Relaxed structures: Hf2ZrS6

One point defect at a time was put into a sheet of Hf2ZrS6: S vacancy (next to 3 Hf); S vacancy (next to 2 Hf and 1 Zr); Hf vacancy. The perfect cell has 27 atoms. Its lattice was held, and the atoms relaxed.

A sheet of Hf2ZrS6, relaxed in PBE (Quantum ESPRESSO):
27
Lattice="8.3004 7.1928 0 -10.3778 3.5963 0 0 0 15.9222" pbc="T T F"
S -2.424 1.398 6.52
S -5.86 2.601 6.513
S -9.356 3.793 6.513
S 0.33 3.793 6.513
S -3.116 4.995 6.52
S -6.553 6.198 6.513
S 3.132 6.198 6.513
S -0.363 7.39 6.513
S -3.809 8.591 6.52
Hf -0.35 1.797 7.957
Hf -3.799 2.998 7.966
Zr -7.264 4.196 7.961
Zr 2.422 4.196 7.961
Hf -1.043 5.394 7.957
Hf -4.492 6.595 7.966
Hf 5.194 6.595 7.966
Zr 1.729 7.792 7.961
Hf -1.735 8.99 7.957
S 1.711 2.194 9.409
S -1.726 3.397 9.402
S -5.172 4.599 9.41
S 4.514 4.599 9.41
S 1.018 5.791 9.409
S -2.418 6.994 9.402
S 7.267 6.994 9.402
S 3.821 8.195 9.41
S 0.326 9.387 9.409

A neutral S vacancy (next to 3 Hf) in a sheet of Hf2ZrS6, 27-atom cell, relaxed in PBE (Quantum ESPRESSO):
26
Lattice="8.3004 7.1928 0 -10.3778 3.5963 0 0 0 15.9222" pbc="T T F"
S 0.428 3.683 6.442
S -9.305 3.932 6.442
S -6.687 6.172 6.447
S -5.876 2.623 6.539
S 3.126 6.172 6.539
S -2.398 1.403 6.56
S -3.096 5.048 6.565
S -0.426 7.377 6.552
S -3.77 8.548 6.565
Hf -0.864 5.197 7.742
Hf -1.642 9.239 7.742
Hf -4.746 6.546 7.752
Hf -3.821 2.979 7.967
Hf 5.166 6.604 7.967
Zr 1.751 7.797 7.982
Hf -0.338 1.8 8.088
Zr -7.262 4.196 8.102
Zr 2.424 4.197 8.102
S -1.712 3.484 9.391
S 4.602 4.541 9.414
S -5.111 4.685 9.414
S 0.9 5.798 9.412
S 7.312 6.918 9.391
S 0.219 9.336 9.412
S 3.827 8.196 9.451
S 1.701 2.192 9.555

A neutral S vacancy (next to 2 Hf and 1 Zr) in a sheet of Hf2ZrS6, 27-atom cell, spin-polarized, relaxed in PBE (Quantum ESPRESSO):
26
Lattice="8.3004 7.1928 0 -10.3778 3.5963 0 0 0 15.9222" pbc="T T F"
S -9.491 3.767 6.449
S -2.331 1.289 6.451
S 0.315 3.775 6.542
S 3.154 6.202 6.523
S -0.383 7.401 6.542
S -3.763 8.727 6.451
S -5.838 2.663 6.562
S -3.177 4.983 6.578
S -6.509 6.149 6.562
Hf -3.633 2.795 7.747
Hf -4.413 6.845 7.747
Zr -7.52 4.147 7.77
Zr 2.412 4.212 7.976
Hf -1.009 5.4 7.972
Zr 1.726 7.774 7.976
Hf -0.332 1.804 8.084
Hf 5.16 6.588 8.078
Hf -1.716 8.991 8.084
S 1.776 2.146 9.429
S -1.815 3.39 9.4
S 4.57 4.521 9.413
S -2.504 6.967 9.4
S 3.844 8.289 9.413
S 0.368 9.456 9.429
S 1.007 5.788 9.453
S 7.26 6.993 9.498
